Relaxed structures: MgZrN2

The outermost plane of Mg on both faces of a (001) film of MgZrN2 was replaced by Ca, Cu or Cd. The film has 24 atoms in its cell. They relaxed, at the in-plane lattice that an earlier step gave it.

A (001) film of MgZrN2, about 11 Å thick ({11-20} on the underlying hexagonal axes), relaxed in PBEsol:
24
Lattice="6.4039 0 0 0 4.4438 0 0 0 22.3197" pbc="T T F"
N 2.9 1.111 6.506
Zr 2.727 3.333 6.462
N 0.797 3.333 6.673
Mg 0.753 1.111 6.779
N 3.708 3.333 8.293
Mg 5.956 3.333 8.334
Zr 3.822 1.111 8.397
N 5.903 1.111 8.436
Zr 0.591 1.111 10.213
N 2.685 1.111 10.174
N 0.514 3.333 10.315
Mg 2.706 3.333 10.265
N 5.89 1.111 12.005
Mg 3.698 1.111 12.055
N 3.719 3.333 12.145
Zr 5.813 3.333 12.107
N 0.501 3.333 13.884
Zr 2.582 3.333 13.922
Mg 0.448 1.111 13.986
N 2.696 1.111 14.027
Mg 5.651 3.333 15.541
N 5.606 1.111 15.647
N 3.504 3.333 15.813
Zr 3.677 1.111 15.858

A (001) film of MgZrN2, about 11 Å thick ({11-20} on the underlying hexagonal axes), relaxed in r2SCAN:
24
Lattice="6.4039 0 0 0 4.4438 0 0 0 22.3197" pbc="T T F"
Zr 2.707 3.333 6.431
N 2.879 1.111 6.483
N 0.774 3.333 6.633
Mg 0.726 1.111 6.742
N 3.703 3.333 8.274
Mg 5.958 3.333 8.314
Zr 3.818 1.111 8.38
N 5.906 1.111 8.417
Zr 0.592 1.111 10.204
N 2.691 1.111 10.172
N 0.513 3.333 10.307
Mg 2.711 3.333 10.263
N 5.891 1.111 12.013
Mg 3.693 1.111 12.056
N 3.713 3.333 12.148
Zr 5.812 3.333 12.115
N 0.498 3.333 13.903
Zr 2.585 3.333 13.939
Mg 0.446 1.111 14.006
N 2.701 1.111 14.046
Mg 5.678 3.333 15.578
N 5.63 1.111 15.686
N 3.525 3.333 15.837
Zr 3.697 1.111 15.889

A (001) film of MgZrN2, about 11 Å thick ({11-20} on the underlying hexagonal axes), with Ca for the outermost Mg, relaxed in PBEsol:
24
Lattice="6.4039 0 0 0 4.4438 0 0 0 22.3941" pbc="T T F"
Ca 0.42 1.111 6.372
N 2.99 1.111 6.451
Zr 2.768 3.333 6.491
N 0.825 3.333 6.645
N 3.681 3.333 8.331
Zr 3.8 1.111 8.43
Mg 5.992 3.333 8.377
N 5.862 1.111 8.488
Zr 0.58 1.111 10.244
N 2.673 1.111 10.214
N 0.508 3.333 10.346
Mg 2.701 3.333 10.313
N 5.896 1.111 12.048
Mg 3.703 1.111 12.081
N 3.731 3.333 12.18
Zr 5.823 3.333 12.15
N 0.542 3.333 13.906
Mg 0.412 1.111 14.017
Zr 2.604 3.333 13.964
N 2.723 1.111 14.064
N 5.579 1.111 15.749
Zr 3.636 1.111 15.903
N 3.414 3.333 15.943
Ca 5.984 3.333 16.022

A (001) film of MgZrN2, about 11 Å thick ({11-20} on the underlying hexagonal axes), with Ca for the outermost Mg, relaxed in r2SCAN:
24
Lattice="6.4039 0 0 0 4.4438 0 0 0 22.3941" pbc="T T F"
Ca 0.367 1.111 6.312
N 3.012 1.111 6.403
Zr 2.751 3.333 6.459
N 0.803 3.333 6.607
N 3.67 3.333 8.31
Zr 3.799 1.111 8.413
Mg 5.998 3.333 8.358
N 5.861 1.111 8.473
Zr 0.582 1.111 10.236
N 2.68 1.111 10.212
N 0.508 3.333 10.337
Mg 2.705 3.333 10.31
Mg 3.699 1.111 12.084
N 5.896 1.111 12.057
N 3.724 3.333 12.182
Zr 5.822 3.333 12.158
N 0.543 3.333 13.921
Mg 0.406 1.111 14.036
Zr 2.605 3.333 13.981
N 2.734 1.111 14.084
N 5.601 1.111 15.788
Zr 3.653 1.111 15.935
N 3.392 3.333 15.991
Ca 6.037 3.333 16.082

A (001) film of MgZrN2, about 11 Å thick ({11-20} on the underlying hexagonal axes), with Cu for the outermost Mg, relaxed in PBEsol:
24
Lattice="6.4039 0 0 0 4.4438 0 0 0 22.3941" pbc="T T F"
N 2.775 1.111 6.534
Zr 2.636 3.333 6.515
N 0.783 3.333 6.965
Cu 0.935 1.111 7.188
N 3.691 3.333 8.312
Zr 3.779 1.111 8.422
Mg 5.859 3.333 8.442
N 5.862 1.111 8.459
Zr 0.592 1.111 10.238
N 2.691 1.111 10.217
Mg 2.696 3.333 10.296
N 0.507 3.333 10.368
N 5.897 1.111 12.026
Mg 3.708 1.111 12.098
N 3.713 3.333 12.177
Zr 5.812 3.333 12.156
N 0.542 3.333 13.935
Mg 0.545 1.111 13.952
Zr 2.625 3.333 13.972
N 2.713 1.111 14.082
Cu 5.469 3.333 15.206
N 5.621 1.111 15.429
Zr 3.767 1.111 15.879
N 3.629 3.333 15.86

A (001) film of MgZrN2, about 11 Å thick ({11-20} on the underlying hexagonal axes), with Cu for the outermost Mg, relaxed in r2SCAN:
24
Lattice="6.4039 0 0 0 4.4438 0 0 0 22.3941" pbc="T T F"
N 2.773 1.111 6.494
Zr 2.631 3.333 6.473
N 0.772 3.333 6.918
Cu 0.91 1.111 7.135
N 3.687 3.333 8.289
Zr 3.775 1.111 8.401
Mg 5.866 3.333 8.415
N 5.858 1.111 8.451
Zr 0.591 1.111 10.231
N 2.697 1.111 10.212
Mg 2.702 3.333 10.295
N 0.505 3.333 10.358
N 5.899 1.111 12.036
Mg 3.702 1.111 12.099
N 3.707 3.333 12.182
Zr 5.813 3.333 12.163
N 0.546 3.333 13.943
Mg 0.538 1.111 13.979
Zr 2.629 3.333 13.993
N 2.717 1.111 14.105
Cu 5.494 3.333 15.259
N 5.632 1.111 15.476
Zr 3.773 1.111 15.921
N 3.631 3.333 15.9

A (001) film of MgZrN2, about 11 Å thick ({11-20} on the underlying hexagonal axes), with Cd for the outermost Mg, relaxed in PBEsol:
24
Lattice="6.4039 0 0 0 4.4438 0 0 0 22.3941" pbc="T T F"
N 3.021 1.111 6.437
Zr 2.712 3.333 6.456
Cd 0.63 1.111 6.577
N 0.734 3.333 6.655
N 3.628 3.333 8.294
Zr 3.779 1.111 8.412
Mg 5.928 3.333 8.366
N 5.827 1.111 8.523
Zr 0.579 1.111 10.249
N 2.673 1.111 10.216
N 0.497 3.333 10.337
Mg 2.692 3.333 10.314
Mg 3.712 1.111 12.081
N 5.907 1.111 12.057
Zr 5.825 3.333 12.145
N 3.731 3.333 12.178
N 0.577 3.333 13.871
Mg 0.476 1.111 14.028
Zr 2.625 3.333 13.982
N 2.776 1.111 14.1
N 5.669 1.111 15.739
Cd 5.774 3.333 15.817
Zr 3.692 1.111 15.938
N 3.383 3.333 15.958

A (001) film of MgZrN2, about 11 Å thick ({11-20} on the underlying hexagonal axes), with Cd for the outermost Mg, relaxed in r2SCAN:
24
Lattice="6.4039 0 0 0 4.4438 0 0 0 22.3941" pbc="T T F"
N 3.019 1.111 6.406
Zr 2.71 3.333 6.427
Cd 0.572 1.111 6.494
N 0.721 3.333 6.61
N 3.629 3.333 8.275
Mg 5.942 3.333 8.348
Zr 3.783 1.111 8.395
N 5.835 1.111 8.506
Zr 0.582 1.111 10.242
N 2.682 1.111 10.211
N 0.5 3.333 10.33
Mg 2.698 3.333 10.31
Mg 3.706 1.111 12.084
N 5.904 1.111 12.064
N 3.722 3.333 12.183
Zr 5.822 3.333 12.152
N 0.569 3.333 13.888
Mg 0.462 1.111 14.046
Zr 2.621 3.333 13.999
N 2.775 1.111 14.119
N 5.683 1.111 15.784
Cd 5.832 3.333 15.9
Zr 3.694 1.111 15.967
N 3.385 3.333 15.988
